Relaxed structures: Rh5B4

A uniaxial stress strained Rh5B4 along [11-20]. Positive strain is tensile. The atoms and the rest of the lattice relaxed, so that the only stress is the imposed one.

Rh5B4 (P63/mmc), relaxed in r2SCAN (VASP):
{"group": "P6_3/mmc", "cell": {"a": 3.321, "c": 20.321}, "sites": [["B", "4f", "1/3", "2/3", 0.5859], ["B", "4f", "1/3", "2/3", 0.6964], ["Rh", "2c", "1/3", "2/3", 0.25], ["Rh", "4e", 0, 0, 0.1476], ["Rh", "4f", "1/3", "2/3", 0.0474]]}

Rh5B4 (P63/mmc), -0.5% uniaxial strain along [11-20], relaxed in r2SCAN (VASP):
{"group": "Cmcm", "cell": {"a": 3.305, "b": 5.757, "c": 20.388}, "sites": [["B", "8f", 0, 0.3324, 0.6964], ["B", "8f", 0, 0.3332, 0.586], ["Rh", "4c", 0, 0.334, 0.25], ["Rh", "8f", 0, 0.0009, 0.1476], ["Rh", "8f", 0, 0.3338, 0.0474]]}

Rh5B4 (P63/mmc), -0.5% uniaxial strain along [11-20], relaxed in PBEsol (GPAW):
{"group": "Cmcm", "cell": {"a": 3.302, "b": 5.753, "c": 20.219}, "sites": [["B", "8f", 0, 0.3325, 0.6963], ["B", "8f", 0, 0.3332, 0.586], ["Rh", "4c", 0, 0.334, 0.25], ["Rh", "8f", 0, 0.0007, 0.1474], ["Rh", "8f", 0, 0.3338, 0.0471]]}

Rh5B4 (P63/mmc), -1% uniaxial strain along [11-20], relaxed in r2SCAN (VASP):
{"group": "Cmcm", "cell": {"a": 3.288, "b": 5.763, "c": 20.456}, "sites": [["B", "8f", 0, 0.3316, 0.6964], ["B", "8f", 0, 0.3331, 0.5861], ["Rh", "4c", 0, 0.3346, 0.25], ["Rh", "8f", 0, 0.0017, 0.1476], ["Rh", "8f", 0, 0.3343, 0.0474]]}

Rh5B4 (P63/mmc), -1% uniaxial strain along [11-20], relaxed in PBEsol (GPAW):
{"group": "Cmcm", "cell": {"a": 3.286, "b": 5.757, "c": 20.291}, "sites": [["B", "8f", 0, 0.3317, 0.6963], ["B", "8f", 0, 0.3332, 0.586], ["Rh", "4c", 0, 0.3346, 0.25], ["Rh", "8f", 0, 0.0014, 0.1474], ["Rh", "8f", 0, 0.3343, 0.0471]]}

Rh5B4 (P63/mmc), -1.5% uniaxial strain along [11-20], relaxed in r2SCAN (VASP):
{"group": "Cmcm", "cell": {"a": 3.271, "b": 5.768, "c": 20.524}, "sites": [["B", "8f", 0, 0.3307, 0.6964], ["B", "8f", 0, 0.3331, 0.5861], ["Rh", "4c", 0, 0.3352, 0.25], ["Rh", "8f", 0, 0.0024, 0.1476], ["Rh", "8f", 0, 0.3348, 0.0474]]}

Rh5B4 (P63/mmc), -1.5% uniaxial strain along [11-20], relaxed in PBEsol (GPAW):
{"group": "Cmcm", "cell": {"a": 3.269, "b": 5.761, "c": 20.363}, "sites": [["B", "8f", 0, 0.3309, 0.6964], ["B", "8f", 0, 0.3331, 0.5861], ["Rh", "4c", 0, 0.3352, 0.25], ["Rh", "8f", 0, 0.0021, 0.1474], ["Rh", "8f", 0, 0.3347, 0.0471]]}

Rh5B4 (P63/mmc), -1.5% uniaxial strain along [11-20], other dimensions held, relaxed in r2SCAN (VASP):
{"group": "Cmcm", "cell": {"a": 3.271, "b": 5.753, "c": 20.32}, "sites": [["B", "8f", 0, 0.3311, 0.6964], ["B", "8f", 0, 0.3331, 0.5861], ["Rh", "4c", 0, 0.335, 0.25], ["Rh", "8f", 0, 0.002, 0.1474], ["Rh", "8f", 0, 0.3346, 0.0471]]}

Rh5B4 (P63/mmc), -1.5% uniaxial strain along [11-20], other dimensions held, relaxed in PBEsol (GPAW):
{"group": "Cmcm", "cell": {"a": 3.269, "b": 5.749, "c": 20.148}, "sites": [["B", "8f", 0, 0.3312, 0.6963], ["B", "8f", 0, 0.3331, 0.5861], ["Rh", "4c", 0, 0.335, 0.25], ["Rh", "8f", 0, 0.0018, 0.1473], ["Rh", "8f", 0, 0.3346, 0.0469]]}
